Relaxed structures: Au3CuSn4

Superlattices of Au3CuSn4 and Au3CuSb4 were built with (010) interfaces. Each has n planes of Sn and then n of Sb, and n was varied. Indices refer to the conventional cell of the ordered crystal (P2/m). On the hexagonal axes of the simpler crystal in which Cu and Au aren't told apart, (010) is of the type {11-20}. Each stands free: its atoms and lattice relaxed, so the two kinds of layer share one in-plane lattice. The two pure crystals are given unstrained, in the same structure.

Au3CuSn4 (P2/m), relaxed in PBE+D3(BJ) (VASP):
{"group": "P2/m", "cell": {"a": 5.446, "b": 4.298, "c": 7.413, "beta": 90.33}, "sites": [["Au", "1a", 0, 0, 0], ["Au", "1f", 0, 0.5, 0.5], ["Au", "1h", 0.5, 0.5, 0.5], ["Cu", "1d", 0.5, 0, 0], ["Sn", "2m", 0.2538, 0, 0.675], ["Sn", "2n", 0.2699, 0.5, 0.1554]]}

Au3CuSn2Sb2 (P2/m), 1 + 1 superlattice, relaxed in PBE (GPAW):
{"group": "P2/m", "cell": {"a": 5.534, "b": 4.347, "c": 7.671, "beta": 90.43}, "sites": [["Au", "1a", 0, 0, 0], ["Au", "1f", 0, 0.5, 0.5], ["Au", "1h", 0.5, 0.5, 0.5], ["Cu", "1d", 0.5, 0, 0], ["Sb", "2n", 0.2782, 0.5, 0.1579], ["Sn", "2m", 0.2534, 0, 0.6768]]}

Au3CuSn2Sb2 (P2/m), 1 + 1 superlattice, relaxed in PBE+D3(BJ) (VASP):
{"group": "P2/m", "cell": {"a": 5.443, "b": 4.271, "c": 7.574, "beta": 90.29}, "sites": [["Au", "1a", 0, 0, 0], ["Au", "1f", 0, 0.5, 0.5], ["Au", "1h", 0.5, 0.5, 0.5], ["Cu", "1d", 0.5, 0, 0], ["Sb", "2n", 0.2744, 0.5, 0.1598], ["Sn", "2m", 0.2539, 0, 0.678]]}

Au3CuSn2Sb2 (P2), 2 + 2 superlattice, relaxed in PBE (GPAW):
{"group": "P2", "cell": {"a": 5.514, "b": 8.788, "c": 7.616, "beta": 90.4}, "sites": [["Au", "1a", 0, 0.5062, 0], ["Au", "1a", 0, 0.9975, 0], ["Au", "1b", 0, 0.2483, 0.5], ["Au", "1b", 0, 0.7501, 0.5], ["Au", "1d", 0.5, 0.2468, 0.5], ["Au", "1d", 0.5, 0.7521, 0.5], ["Cu", "1c", 0.5, 0.0046, 0], ["Cu", "1c", 0.5, 0.4949, 0], ["Sb", "2e", 0.2593, 0.5015, 0.6803], ["Sb", "2e", 0.2723, 0.2479, 0.16], ["Sn", "2e", 0.2527, 0.9983, 0.6752], ["Sn", "2e", 0.2708, 0.7521, 0.1564]]}

Au3CuSb4 (P2/m), relaxed in PBE (GPAW):
{"group": "P2/m", "cell": {"a": 5.538, "b": 4.391, "c": 7.653, "beta": 91.2}, "sites": [["Au", "1a", 0, 0, 0], ["Au", "1f", 0, 0.5, 0.5], ["Au", "1h", 0.5, 0.5, 0.5], ["Cu", "1d", 0.5, 0, 0], ["Sb", "2m", 0.2566, 0, 0.6786], ["Sb", "2n", 0.2725, 0.5, 0.1569]]}

Au3CuSb4 (P2/m), relaxed in PBE+D3(BJ) (VASP):
{"group": "P2/m", "cell": {"a": 5.447, "b": 4.323, "c": 7.546, "beta": 91.12}, "sites": [["Au", "1a", 0, 0, 0], ["Au", "1f", 0, 0.5, 0.5], ["Au", "1h", 0.5, 0.5, 0.5], ["Cu", "1d", 0.5, 0, 0], ["Sb", "2m", 0.2566, 0, 0.6785], ["Sb", "2n", 0.2711, 0.5, 0.1573]]}
